Relaxed structures: NiFe

Shear strain was applied to NiFe between [110] and [001]. The strain is the decrease of the right angle between them, in hundredths of a radian. Only the atoms relaxed in the strained cells.

NiFe (P4/mmm), +1.8% shear strain between [110] and [001], spin-polarized, relaxed in PBEsol (VASP):
{"group": "C2/m", "cell": {"a": 3.489, "b": 3.489, "c": 3.534, "beta": 91.03}, "sites": [["Fe", "2a", 0, 0, 0], ["Ni", "2d", 0, 0.5, 0.5]]}

NiFe (P4/mmm), +3.6% shear strain between [110] and [001], spin-polarized, relaxed in PBEsol (VASP):
{"group": "C2/m", "cell": {"a": 3.489, "b": 3.489, "c": 3.534, "beta": 92.06}, "sites": [["Fe", "2a", 0, 0, 0], ["Ni", "2d", 0, 0.5, 0.5]]}

NiFe (P4/mmm), +5.4% shear strain between [110] and [001], spin-polarized, relaxed in PBEsol (VASP):
{"group": "C2/m", "cell": {"a": 3.49, "b": 3.489, "c": 3.535, "beta": 93.09}, "sites": [["Fe", "2a", 0, 0, 0], ["Ni", "2d", 0, 0.5, 0.5]]}
